Co3Ni5Ge2Si2 (P3m1)

This crystal was derived from Pt3Ni5Ge2Si2 (P3m1; itself made from Ni2Si by substitution) by replacing Pt by Co.

Method
Structure relaxed by PBEsol in the program VASP. Relaxed separately: the machine-learned potential PET-OMat-S.

Computing times, on virtual CPUs of a shared server
Method | k-points | One run
PBEsol (VASP) | 9×9×3 | 2.4 min on 2 CPUs
r2SCAN (VASP) | 9×9×3 | 3.1 min on 6 CPUs
PET-OMat-S | n/a | under 1 s on 1 CPU
One run is the wall time to compute the 12-atom cell from scratch, at fixed geometry with those k-points, plus any analysis of its bands, orbitals and charges, which differs between methods.

A machine-learned potential finds that this structure, once disturbed, distorts and gains at least 44 meV per atom. The density of states is a broadened average over interpolated bands, and can be 20% or more from the value at the Fermi level itself. The properties listed below are for a state with no moment on Co or Ni.

Structure
data_Co3Ni5Ge2Si2
_symmetry_space_group_name_H-M 'P3m1'
_symmetry_Int_Tables_number 156
_cell_length_a 3.901
_cell_length_b 3.901
_cell_length_c 9.911
_cell_angle_alpha 90
_cell_angle_beta 90
_cell_angle_gamma 120
loop_
_atom_site_label
_atom_site_fract_x
_atom_site_fract_y
_atom_site_fract_z
Si1 0.6667 0.3333 0.3703
Si2 0.6667 0.3333 0.8605
Ni1 0.6667 0.3333 0.1169
Ni2 0 0 0.382
Ni3 0.3333 0.6667 0.998
Ni4 0 0 0.8835
Ni5 0.3333 0.6667 0.4978
Ge1 0 0 0.1352
Ge2 0 0 0.6349
Co1 0.3333 0.6667 0.2522
Co2 0.6667 0.3333 0.6166
Co3 0.3333 0.6667 0.752

Stability
At 0 K, PET-OMat-S finds it unstable, with imaginary vibration in a supercell of 48 atoms (down to 60i cm⁻¹).

Properties
Property | PBEsol | PET-OMat-S
Formation energy (eV/atom) | −0.409 | −0.321
Volume per atom (Å³) | 10.89 | 11.27
Bulk modulus (GPa) | n/a | 197
Density of states within 0.4 eV of E_F (states/eV per atom) | 0.69 | n/a

It has no band gap in PBEsol, and the states at the Fermi level are mainly Co d and Ni d.